Relaxed structures: AgAlO2

In AgAlO2, one O atom in 16 (3-fold site) was replaced by P or S. All runs used one cell of 32 atoms, in which the atoms and the lattice relaxed.

AgAlO2 (Pna21), relaxed in optPBE-vdW (VASP):
{"group": "Pna2_1", "cell": {"a": 5.47, "b": 7.047, "c": 5.488}, "sites": [["Ag", "4a", 0.0518, 0.8653, 0.4959], ["Al", "4a", 0.0633, 0.3756, 0.4964], ["O", "4a", 0.0306, 0.4321, 0.1826], ["O", "4a", 0.1238, 0.8254, 0.0604]]}

AgAlO2 (Pna21), relaxed in r2SCAN+D3(BJ)-ATM (our DFT code):
{"group": "Pna2_1", "cell": {"a": 5.367, "b": 6.954, "c": 5.409}, "sites": [["Ag", "4a", 0.0536, 0.8635, 0.4955], ["Al", "4a", 0.0656, 0.3755, 0.4967], ["O", "4a", 0.0316, 0.4321, 0.1823], ["O", "4a", 0.119, 0.8277, 0.0607]]}

P substituting for O (3-fold site) in AgAlO2 (Pna21), 1 in 16, spin-polarized, relaxed in HSE06 (our DFT code):
32
Lattice="5.4006 0.1462 -5.5703 -5.3965 0.0931 -5.5694 5.4344 7.1297 -0.1559" pbc="T T T"
O 3.352 2.534 -8.814
Ag 5.056 6.351 -8.679
O 0.704 1.317 -8.554
Ag 2.32 4.704 -8.414
Al 2.446 1.071 -8.34
Al -0.415 2.563 -8.063
O 5.256 3.27 -6.811
O -3.136 0.469 -6.612
O 2.785 0.703 -6.635
O -0.202 3.029 -6.396
O 7.44 5.121 -6.321
O 4.645 6.099 -6.325
Al 5.746 4.761 -6.066
O 2.083 4.821 -5.975
O -0.602 5.896 -5.89
Al 2.981 6.338 -5.748
Al 8.509 6.423 -5.746
Al 0.393 4.476 -5.571
Ag 0.376 0.904 -5.515
Ag 3.252 2.767 -5.451
Ag -2.503 2.954 -5.515
Ag 5.822 1.357 -5.407
O 8.237 6.748 -4.032
O 2.903 6.751 -4.033
O 0.281 4.086 -3.857
P 5.448 4.327 -3.795
O 0.611 1.282 -3.22
Ag 2.803 4.576 -3.118
O 3.301 2.237 -2.887
Al -0.333 2.73 -2.932
Al 2.25 0.847 -2.745
Ag 5.207 6.379 -2.602

P substituting for O (3-fold site) in AgAlO2 (Pna21), 1 in 16, spin-polarized, relaxed in PBEsol (our DFT code):
32
Lattice="5.2484 0.1856 -5.563 -5.4007 0.1937 -5.711 5.3176 6.938 -0.1762" pbc="T T T"
O 3.117 2.523 -8.988
Ag 4.571 6.122 -8.682
O 0.486 1.212 -8.473
Ag 1.998 4.629 -8.496
Al 2.248 1.076 -8.388
Al -0.604 2.531 -8.118
O 5.028 3.364 -7.009
O -3.261 0.556 -6.684
O 2.71 0.842 -6.678
O -0.408 3.084 -6.476
O 7.33 5.094 -6.445
O 4.557 6.184 -6.351
O 2.029 4.726 -6.184
Al 5.615 4.79 -6.225
O -0.578 5.973 -6.108
Al 2.855 6.279 -5.859
Al 8.37 6.389 -5.791
Al 0.325 4.498 -5.721
Ag 0.529 1.149 -5.562
Ag 3.267 2.786 -5.509
Ag -2.659 3.214 -5.464
Ag 5.73 1.502 -5.265
O 2.748 6.506 -4.095
O 8.067 6.643 -4.062
P 5.354 3.941 -4.039
O 0.262 4.059 -4.01
O 0.456 1.172 -3.267
Ag 2.714 4.406 -3.282
Al -0.417 2.699 -3.098
Ag 5.046 5.992 -2.779
Al 2.091 0.832 -2.689
O 3.079 2.28 -2.735

P substituting for O (3-fold site) in AgAlO2 (Pna21), 1 in 16, spin-polarized, relaxed in r2SCAN (our DFT code):
32
Lattice="5.3534 0.1381 -5.5635 -5.3594 0.1255 -5.5713 5.3653 7.0872 -0.1674" pbc="T T T"
O 3.294 2.541 -8.823
Ag 4.946 6.296 -8.656
O 0.66 1.307 -8.523
Ag 2.318 4.706 -8.454
Al 2.403 1.074 -8.339
Al -0.432 2.585 -8.061
O 5.184 3.254 -6.807
O -3.111 0.509 -6.61
O 2.782 0.701 -6.642
O -0.243 3.049 -6.389
O 7.389 5.074 -6.348
O 4.615 6.098 -6.325
Al 5.694 4.739 -6.058
O 2.069 4.802 -6.018
O -0.584 5.927 -5.86
Al 2.944 6.33 -5.77
Al 8.43 6.383 -5.755
Al 0.387 4.479 -5.572
Ag 0.415 0.957 -5.524
Ag -2.559 2.914 -5.529
Ag 5.713 1.322 -5.4
Ag 3.204 2.742 -5.421
O 2.835 6.726 -4.055
O 8.129 6.711 -4.048
O 0.308 4.078 -3.857
P 5.398 4.307 -3.792
O 0.573 1.27 -3.22
Ag 2.771 4.555 -3.156
O 3.243 2.244 -2.887
Al -0.345 2.733 -2.937
Al 2.21 0.844 -2.743
Ag 5.109 6.337 -2.601

P substituting for O (3-fold site) in AgAlO2 (Pna21), 1 in 16, spin-polarized, relaxed in optPBE-vdW (VASP):
32
Lattice="5.4016 0.1413 -5.6192 -5.4461 0.1243 -5.6644 5.435 7.1865 -0.1498" pbc="T T T"
O 3.32 2.543 -8.929
Ag 4.966 6.37 -8.752
O 0.645 1.317 -8.638
Ag 2.284 4.763 -8.543
Al 2.405 1.068 -8.445
Al -0.459 2.61 -8.168
O 5.219 3.325 -6.892
O -3.182 0.492 -6.715
O 2.791 0.705 -6.73
O -0.254 3.091 -6.486
O 7.453 5.165 -6.402
O 4.65 6.191 -6.377
Al 5.739 4.816 -6.123
O 2.073 4.867 -6.088
O -0.62 5.985 -5.966
Al 2.953 6.413 -5.836
Al 8.522 6.482 -5.807
Al 0.37 4.537 -5.651
Ag 0.368 0.98 -5.572
Ag 3.216 2.761 -5.501
Ag -2.591 3.062 -5.539
Ag 5.819 1.399 -5.444
O 2.85 6.799 -4.099
O 8.233 6.827 -4.083
O 0.283 4.126 -3.919
P 5.454 4.336 -3.845
O 0.581 1.29 -3.243
Ag 2.807 4.602 -3.201
Al -0.358 2.766 -2.976
O 3.281 2.273 -2.891
Al 2.236 0.856 -2.765
Ag 5.197 6.397 -2.637

P substituting for O (3-fold site) in AgAlO2 (Pna21), 1 in 16, spin-polarized, relaxed in r2SCAN+D3(BJ)-ATM (our DFT code):
32
Lattice="5.3331 0.135 -5.5509 -5.334 0.1302 -5.5535 5.3373 7.0631 -0.171" pbc="T T T"
O 3.275 2.541 -8.803
Ag 4.926 6.269 -8.631
O 0.653 1.299 -8.494
Ag 2.322 4.696 -8.437
Al 2.393 1.073 -8.317
Al -0.432 2.583 -8.041
O 5.161 3.236 -6.788
O -3.091 0.52 -6.587
O 2.779 0.701 -6.624
O -0.25 3.044 -6.37
O 7.365 5.05 -6.342
O 4.603 6.083 -6.311
Al 5.674 4.72 -6.043
O 2.067 4.786 -6.012
O -0.571 5.922 -5.834
Al 2.935 6.314 -5.757
Al 8.395 6.359 -5.744
Al 0.39 4.469 -5.559
Ag 0.429 0.963 -5.516
Ag -2.558 2.888 -5.525
Ag 5.675 1.305 -5.385
Ag 3.185 2.736 -5.399
O 2.819 6.708 -4.047
O 8.087 6.68 -4.04
O 0.318 4.067 -3.845
P 5.377 4.295 -3.783
O 0.561 1.26 -3.216
Ag 2.756 4.546 -3.146
O 3.22 2.239 -2.892
Al -0.346 2.726 -2.93
Al 2.195 0.839 -2.738
Ag 5.073 6.318 -2.592

S substituting for O (3-fold site) in AgAlO2 (Pna21), 1 in 16, relaxed in HSE06 (our DFT code):
32
Lattice="5.4577 0.0859 -5.5245 -5.4281 0.0858 -5.4961 5.4435 7.1082 -0.1218" pbc="T T T"
O 3.447 2.424 -8.692
O 0.738 1.332 -8.517
Ag 5.107 6.32 -8.524
Al 2.461 1.013 -8.265
Ag 2.501 4.595 -8.315
Al -0.38 2.579 -8.033
O 2.742 0.606 -6.558
O 5.293 3.165 -6.644
O -3.033 0.506 -6.533
O -0.207 3.033 -6.36
O 7.478 4.986 -6.17
O 4.696 5.997 -6.168
Al 5.786 4.654 -5.892
O 2.054 4.827 -5.887
O -0.65 5.879 -5.8
Al 8.535 6.312 -5.65
Al 3.018 6.3 -5.648
Ag 0.397 0.892 -5.483
Ag -2.512 2.777 -5.486
Al 0.366 4.466 -5.489
Ag 5.812 1.128 -5.444
Ag 3.154 2.709 -5.415
O 2.889 6.742 -3.956
O 8.274 6.652 -3.945
O 0.243 4.094 -3.769
S 5.556 4.366 -3.663
O 0.684 1.314 -3.174
O 3.407 2.195 -3.014
Ag 2.628 4.552 -2.971
Al -0.316 2.718 -2.836
Al 2.329 0.838 -2.749
Ag 5.073 6.496 -2.574

S substituting for O (3-fold site) in AgAlO2 (Pna21), 1 in 16, relaxed in PBEsol (our DFT code):
32
Lattice="5.4068 0.089 -5.5388 -5.3693 0.1274 -5.5018 5.3633 6.982 -0.1571" pbc="T T T"
O 3.352 2.432 -8.746
O 0.658 1.272 -8.569
Ag 4.989 6.134 -8.495
Ag 2.496 4.576 -8.374
Al 2.394 1.006 -8.293
Al -0.415 2.571 -8.082
O 5.198 3.115 -6.683
O 2.694 0.631 -6.574
O -2.992 0.573 -6.528
O -0.249 3.021 -6.397
O 7.462 4.856 -6.235
O 4.705 5.982 -6.186
O 2.083 4.73 -5.991
Al 5.754 4.588 -5.926
O -0.587 5.886 -5.801
Al 3.004 6.227 -5.699
Al 8.464 6.221 -5.693
Ag 0.46 1.005 -5.5
Ag 5.725 1.206 -5.452
Ag -2.534 2.752 -5.475
Al 0.394 4.427 -5.531
Ag 3.107 2.666 -5.387
O 8.184 6.529 -3.981
O 2.838 6.608 -3.99
O 0.276 4.029 -3.81
S 5.533 4.306 -3.695
O 0.606 1.235 -3.201
O 3.287 2.22 -3.049
Ag 2.639 4.518 -3.01
Al -0.352 2.678 -2.87
Al 2.263 0.821 -2.751
Ag 4.971 6.341 -2.537

S substituting for O (3-fold site) in AgAlO2 (Pna21), 1 in 16, relaxed in r2SCAN (our DFT code):
32
Lattice="5.4182 0.0858 -5.5288 -5.3848 0.1085 -5.496 5.3873 7.0728 -0.1391" pbc="T T T"
O 3.396 2.432 -8.71
O 0.704 1.322 -8.524
Ag 5.055 6.267 -8.517
Al 2.428 1.016 -8.276
Ag 2.538 4.614 -8.335
Al -0.39 2.594 -8.047
O 5.232 3.161 -6.66
O 2.723 0.606 -6.571
O -3.008 0.527 -6.536
O -0.223 3.044 -6.372
O 7.44 4.947 -6.198
O 4.675 5.999 -6.177
Al 5.747 4.639 -5.902
O 2.057 4.801 -5.925
O -0.626 5.895 -5.79
Al 2.994 6.288 -5.67
Al 8.47 6.285 -5.67
Ag 0.412 0.941 -5.492
Ag 5.738 1.162 -5.45
Ag -2.53 2.769 -5.485
Al 0.373 4.463 -5.504
Ag 3.102 2.686 -5.407
O 8.196 6.628 -3.97
O 2.852 6.712 -3.975
O 0.25 4.07 -3.788
S 5.543 4.347 -3.674
O 0.65 1.293 -3.181
O 3.346 2.21 -3.02
Ag 2.611 4.546 -2.993
Al 2.295 0.836 -2.75
Al -0.329 2.708 -2.847
Ag 5.008 6.452 -2.557

S substituting for O (3-fold site) in AgAlO2 (Pna21), 1 in 16, relaxed in optPBE-vdW (VASP):
32
Lattice="5.4908 0.0873 -5.5981 -5.4603 0.0986 -5.5684 5.4687 7.1601 -0.1322" pbc="T T T"
O 3.452 2.443 -8.812
O 0.718 1.33 -8.633
Ag 5.146 6.331 -8.61
Al 2.461 1.017 -8.379
Ag 2.573 4.664 -8.434
Al -0.389 2.618 -8.154
O 2.751 0.61 -6.655
O 5.311 3.204 -6.745
O -3.039 0.52 -6.628
O -0.215 3.081 -6.463
O 7.539 5.015 -6.259
O 4.735 6.06 -6.23
Al 5.829 4.69 -5.964
O 2.077 4.86 -5.989
O -0.642 5.95 -5.875
Al 3.032 6.356 -5.732
Al 8.588 6.367 -5.733
Al 0.373 4.512 -5.574
Ag 0.383 0.946 -5.548
Ag 5.82 1.176 -5.521
Ag 3.127 2.711 -5.49
Ag -2.553 2.793 -5.548
O 8.322 6.723 -4.014
O 2.887 6.786 -4.019
O 0.235 4.111 -3.843
S 5.641 4.387 -3.72
O 0.673 1.314 -3.213
O 3.401 2.244 -3.052
Ag 2.643 4.601 -3.016
Al -0.331 2.737 -2.877
Al 2.337 0.852 -2.786
Ag 5.1 6.516 -2.6

S substituting for O (3-fold site) in AgAlO2 (Pna21), 1 in 16, relaxed in r2SCAN+D3(BJ)-ATM (our DFT code):
32
Lattice="5.4049 0.0857 -5.5133 -5.3639 0.1059 -5.4731 5.3719 7.0597 -0.1409" pbc="T T T"
O 3.389 2.432 -8.683
O 0.702 1.315 -8.5
Ag 5.067 6.256 -8.489
Al 2.424 1.017 -8.25
Ag 2.56 4.612 -8.306
Al -0.382 2.592 -8.021
O 5.221 3.147 -6.634
O -2.992 0.529 -6.508
O 2.716 0.609 -6.548
O -0.219 3.034 -6.345
O 7.427 4.935 -6.182
O 4.666 5.983 -6.158
Al 5.735 4.624 -5.878
O 2.06 4.786 -5.907
O -0.613 5.886 -5.77
Al 8.45 6.275 -5.652
Al 2.988 6.273 -5.649
Ag 0.395 0.933 -5.477
Ag -2.524 2.753 -5.469
Al 0.378 4.453 -5.485
Ag 5.708 1.154 -5.438
Ag 3.08 2.679 -5.396
O 8.18 6.616 -3.954
O 2.846 6.696 -3.957
O 0.252 4.062 -3.77
S 5.541 4.34 -3.658
O 0.65 1.288 -3.177
O 3.334 2.213 -3.014
Ag 2.607 4.539 -2.982
Al -0.327 2.7 -2.834
Al 2.29 0.836 -2.743
Ag 4.994 6.443 -2.551
